Tetragonal Cd2PbSiBi4 from first principles

This crystal was derived from Cd2SnSiAs4 (I-42m) by replacing Sn by Pb, then replacing As by Bi.

Structure relaxed by r2SCAN in the program VASP. Relaxed separately: PBEsol (VASP) and the machine-learned potential PET-OMat-S.

Computing times, on virtual CPUs of a shared Intel Xeon server
Method | k-points | One run
r2SCAN (VASP) | 9×9×9 | not given
r2SCAN (GPAW) | 9×9×9 | 12 min on 8 CPUs
PBEsol (VASP) | 9×9×9 | not given
HSE06 (VASP) | 5×5×5 | not given
PET-OMat-S | n/a | under 1 s on 1 CPU
One run is the wall time to compute the 8-atom cell from scratch, at fixed geometry with those k-points, plus any analysis of its bands, orbitals and charges, which differs between methods.

The density of states is a broadened average over interpolated bands, and can be 20% or more from the value at the Fermi level itself.

data_Cd2PbSiBi4
_symmetry_space_group_name_H-M 'I-42m'
_symmetry_Int_Tables_number 121
_cell_length_a 6.648
_cell_length_b 6.648
_cell_length_c 13.275
_cell_angle_alpha 90
_cell_angle_beta 90
_cell_angle_gamma 90
loop_
_atom_site_label
_atom_site_fract_x
_atom_site_fract_y
_atom_site_fract_z
Si1 0 0 0.5
Bi1 0.274 0.274 0.1258
Cd1 0 0.5 0.25
Pb1 0 0 0

Property | r2SCAN | PBEsol | PET-OMat-S
Formation energy (eV/atom) | 0.165 | 0.237 | 0.204
Volume per atom (Å³) | 36.67 | 35.92 | 38.23
Bulk modulus (GPa) | n/a | n/a | 32
Density of states at E_F (states/eV per atom) | 0.30 | 0.34 | n/a

It has no band gap in r2SCAN, and the states at the Fermi level are mainly Bi p.

At 0 K, PET-OMat-S finds a vibration that is very soft or unstable. In r2SCAN it is unstable against its elements.